Relaxed structures: Sc2GaTe

Films of Sc2GaTe were cut with (001), (010) or (110) faces. Each has the bulk's composition, and bare surfaces. Indices refer to the conventional cell of the ordered crystal (Cmcm). The in-plane lattice was held at the bulk's, and all atoms relaxed.

Sc2GaTe (Cmcm), relaxed in PBEsol (GPAW):
{"group": "Cmcm", "cell": {"a": 4.052, "b": 21.946, "c": 3.907}, "sites": [["Ga", "4c", 0, 0.4606, 0.75], ["Sc", "4c", 0, 0.0614, 0.75], ["Sc", "4c", 0, 0.3357, 0.75], ["Te", "4c", 0, 0.1941, 0.75]]}

The (010) surface of Sc2GaTe (Cmcm), 11.0 Å film, relaxed in r2SCAN (VASP) (doubtful: two programs disagree under PBEsol):
8
Lattice="3.9633 0 0 0 4.1069 0 0 0 21.5213" pbc="T T F"
Te 2.972 2.053 6.391
Sc 0.991 0 7.202
Sc 2.972 2.053 9.41
Ga 0.991 0 9.919
Ga 2.972 0 11.602
Sc 0.991 2.053 12.112
Sc 2.972 0 14.319
Te 0.991 2.053 15.13

The (010) surface of Sc2GaTe (Cmcm), 11.0 Å film, relaxed in PBEsol (GPAW) (doubtful: two programs disagree under PBEsol):
8
Lattice="3.9067 0 0 0 4.0518 0 0 0 21.5213" pbc="T T F"
Te 2.93 2.026 6.407
Sc 0.977 0 7.208
Sc 2.93 2.026 9.39
Ga 0.977 0 9.907
Ga 2.93 0 11.614
Sc 0.977 2.026 12.132
Sc 2.93 0 14.313
Te 0.977 2.026 15.114

The (110) surface of Sc2GaTe (Cmcm), 8.0 Å film, relaxed in r2SCAN (VASP):
16
Lattice="3.9633 0 0 0 11.3153 0 0 0 20.4797" pbc="T T F"
Te 0.991 7.069 6.692
Sc 0.991 9.937 6.885
Sc 0.991 4.151 7.766
Ga 0.991 1.294 7.99
Ga 2.972 10.892 8.45
Sc 2.972 8.027 8.737
Te 2.972 4.989 9.569
Sc 2.972 2.101 10.025
Sc 0.991 10.706 10.455
Te 0.991 7.818 10.911
Sc 0.991 4.781 11.743
Ga 0.991 1.915 12.029
Ga 2.972 0.198 12.49
Sc 2.972 8.656 12.714
Sc 2.972 2.871 13.594
Te 2.972 5.738 13.788

The (110) surface of Sc2GaTe (Cmcm), 8.0 Å film, relaxed in PBEsol (GPAW):
16
Lattice="3.9067 0 0 0 11.1584 0 0 0 20.4797" pbc="T T F"
Te 0.977 6.928 6.718
Sc 0.977 9.754 6.923
Sc 0.977 4.133 7.807
Ga 0.977 1.279 8.024
Ga 2.93 10.706 8.509
Sc 2.93 7.868 8.746
Te 2.93 4.958 9.598
Sc 2.93 2.11 9.992
Sc 0.977 10.519 10.488
Te 0.977 7.672 10.881
Sc 0.977 4.762 11.734
Ga 0.977 1.923 11.971
Ga 2.93 0.193 12.456
Sc 2.93 8.497 12.673
Sc 2.93 2.875 13.557
Te 2.93 5.701 13.761
